Relaxed structures: WN

Films of WN with (11-20) faces were cut to different thicknesses. Each has the bulk's composition, and bare surfaces. The in-plane lattice was held at the bulk's, and all atoms relaxed.

The (11-20) surface of WN (P-6m2), 14.3 Å film, relaxed in PBE:
20
Lattice="2.9024 0 0 0 4.9675 0 0 0 25.9059" pbc="T T F"
N 0 4.122 6.573
W 1.451 2.601 6.675
N 0 1.609 7.909
W 1.451 4.943 7.858
W 1.451 2.467 9.355
N 0 4.141 9.382
N 0 1.65 10.797
W 1.451 4.965 10.798
N 0 4.14 12.241
W 1.451 2.479 12.263
W 1.451 4.963 13.643
N 0 1.656 13.665
W 1.451 2.482 15.108
N 0 4.133 15.109
N 0 1.657 16.524
W 1.451 4.951 16.551
W 1.451 2.459 18.048
N 0 4.092 17.996
W 1.451 0.117 19.231
N 0 1.638 19.333
